Ag2FeF5 (I41/amd)

The starting structure is that of Li2BF5 (I41/amd), with B replaced by Fe, and Li replaced by Ag.

Method
VASP relaxed the atoms and the lattice in PBE+U, with PBE PAW potentials (F, Fe_pv, Ag), a 520 eV cutoff, Gaussian smearing of 0.05 eV, U = 5.3 eV on Fe d and 4×4×4 k-points along the computed cell's own vectors. r2SCAN was run once at that geometry, with no U, from the same starting spins. The spins are collinear and spin–orbit coupling is left out, so no moment has an orbital part. An atom's moment is the part within a sphere round it, so the atoms' moments needn't add up to the cell's. In a test, such moments on V to Ni lay typically 0.2 to 0.4 μB from measured ordered moments. In a test, a search of spin orders like the one below ended with antiparallel spins for three in four known antiferromagnets, and with parallel ones for seven in eight ferromagnets.

Computing times, on virtual CPUs of a shared Intel Xeon server
Method | k-points | Work | Runs | Total CPU time
PBE+U (VASP) | 4×4×4 | 1 cell of 16 atoms, relaxed | 3 | 48 min
r2SCAN (VASP) | 4×4×4 | 1 cell of 16 atoms, fixed geometry | 1 | 90 min
A total includes any relaxation, mostly from another method's geometry, and further runs for band edges, spin states, other properties or references, whose cells and meshes can differ.

The PBE+U formation energy is against the pure elements, each relaxed by the same method but with no U on Fe. It includes the fitted corrections of Wang et al. (2021) that the Materials Project uses: −0.462 eV for each F and −2.256 eV for each Fe. In a test on known compounds, such values lay typically 0.05 eV per atom from measured enthalpies, and over 0.18 in one case of ten. It doesn't show whether the crystal is stable against other compounds.

Structure
The crystal is tetragonal, I41/amd (No. 141, origin choice 1), with a = 6.767 Å, c = 13.305 Å. These and the sites are of the conventional cell, and the computed one has 16 atoms.

Element | Site | Position | Spin moment in PBE+U (μB) | Spin moment in r2SCAN (μB)
F | 4b | 0, 0, 1/2 | 0.01 | 0.01
F | 16h | 0.2250, 0, 0.0778 | 0.13 | 0.16
Fe | 4a | 0, 0, 0 | 4.31 | 4.13
Ag | 8d | 1/4, 0, 0.3750 | 0.02 | 0.03

Results
Net spin moment of the 16-atom cell: PBE+U gives 10.00 μB, r2SCAN gives 10.00 μB
Formation energy: PBE+U gives −1.851 eV/atom
Volume: PBE+U gives 19.04 Å³ per atom

In PBE+U the state given has parallel spins, and a gap at the computed k-points. Its spins started with sizes of 5 μB on Fe. The crystal was first relaxed from a start with parallel spins, and one other pattern of signs was then tried at that geometry. The first state is the one given. The other had antiparallel spins that cancel, and lay within 1 meV per atom of Fe of it, above or below. So small a difference leaves the true order open. The relaxation kept the symmetry of the atoms and their starting spins. Any distortions of under 0.02 Å were then averaged out.